Tetragonal Y2CuZnBi2O2 from first principles

This crystal was built from Y2CuZnAs2O2 (P-4m2) by replacing As by Bi.

r2SCAN: meta-GGA DFT, gave the structure
HSE06: hybrid DFT, relaxed for itself
PBEsol: plane-wave DFT, relaxed for itself

Computing times, on virtual CPUs of a shared AMD EPYC server
Method | k-points | One run
r2SCAN | 10×10×4 | 1.8 min on 1 CPU
PBEsol | 10×10×4 | 50 s on 1 CPU
r2SCAN+rVV10 | 10×10×4 | 66 s on 1 CPU
HSE06 | 8×8×3 | 75 s on 4 CPUs
One run is the wall time to compute the 8-atom cell from scratch, at fixed geometry with those k-points, plus any analysis of its bands, orbitals and charges, which differs between methods.

HSE06 tends to make a metal's bands too wide and its moments too large, so a GGA is often nearer to measurement. The density of states is a broadened average over interpolated bands, and can be 20% or more from the value at the Fermi level itself.

The crystal is tetragonal (P-4m2). Its primitive cell in JSON:
{"lattice_angstrom": [[0.0, -2.8179, 2.8179], [0.0, 2.8179, 2.8179], [-10.0492, 0.0, 0.0]], "species": ["O", "O", "Cu", "Zn", "Bi", "Bi", "Y", "Y"], "fractional": [[0.5, 0.5, 0.5], [0.0, 0.0, 0.5], [0.0, 0.0, 0.0], [0.5, 0.5, 0.0], [0.0, 0.5, 0.812], [0.5, 0.0, 0.188], [0.0, 0.5, 0.3948], [0.5, 0.0, 0.6052]]}

At 0 K, r2SCAN finds no imaginary vibration at the zone centre.

Formation energy (eV/atom): r2SCAN gives −1.751, HSE06 gives −1.720, PBEsol gives −1.627
Volume per atom (Å³): r2SCAN gives 19.95, HSE06 gives 20.05, PBEsol gives 19.45
Bulk modulus (GPa): HSE06 gives 69, PBEsol gives 71
Density of states at E_F (states/eV per atom): r2SCAN gives 0.14, HSE06 gives 0.12, PBEsol gives 0.14
Highest phonon at Γ (cm⁻¹): r2SCAN gives 492, HSE06 gives 493, PBEsol gives 492

It has no band gap in r2SCAN. It has none in HSE06 either. The machine-learned potential MACE-MPA-0 has no result, as it relaxes the crystal to another structure.